Relaxed structures: Co5Cu

A uniaxial stress strained Co5Cu along [1-100]. Positive strain is tensile. Indices refer to the conventional cell of the ordered crystal (P-62m). On the hexagonal axes of the simpler crystal in which Co and Cu aren't told apart, [1-100] is of the type <11-20>. The atoms and the rest of the lattice relaxed, so that the only stress is the imposed one.

Co5Cu (P-62m), +1.2% uniaxial strain along [1-100], spin-polarized, relaxed in PBEsol (Quantum ESPRESSO) (doubtful):
{"group": "Amm2", "cell": {"a": 3.992, "b": 7.474, "c": 4.244}, "sites": [["Co", "2b", 0.5, 0, 0.3381], ["Co", "4d", 0, 0.1668, 0.4982], ["Co", "4e", 0.5, 0.1683, 0.8336], ["Cu", "2a", 0, 0, 0.9982]]}

Co5Cu (P-62m), +2.4% uniaxial strain along [1-100], spin-polarized, relaxed in PBEsol (Quantum ESPRESSO) (doubtful):
{"group": "Amm2", "cell": {"a": 3.982, "b": 7.563, "c": 4.221}, "sites": [["Co", "2b", 0.5, 0, 0.3401], ["Co", "4d", 0, 0.1669, 0.4963], ["Co", "4e", 0.5, 0.1684, 0.8356], ["Cu", "2a", 0, 0, 0.9962]]}

Co5Cu (P-62m), +3.6% uniaxial strain along [1-100], spin-polarized, relaxed in PBEsol (Quantum ESPRESSO) (doubtful):
{"group": "Amm2", "cell": {"a": 3.974, "b": 7.651, "c": 4.201}, "sites": [["Co", "2b", 0.5, 0, 0.3423], ["Co", "4d", 0, 0.1671, 0.4942], ["Co", "4e", 0.5, 0.1685, 0.8376], ["Cu", "2a", 0, 0, 0.9941]]}

Co5Cu (P-62m), +3.6% uniaxial strain along [1-100], other dimensions held, spin-polarized, relaxed in PBEsol (Quantum ESPRESSO) (doubtful):
{"group": "Amm2", "cell": {"a": 4.0, "b": 7.651, "c": 4.264}, "sites": [["Co", "2b", 0.5, 0, 0.3408], ["Co", "4d", 0, 0.167, 0.4962], ["Co", "4e", 0.5, 0.1688, 0.8354], ["Cu", "2a", 0, 0, 0.9961]]}
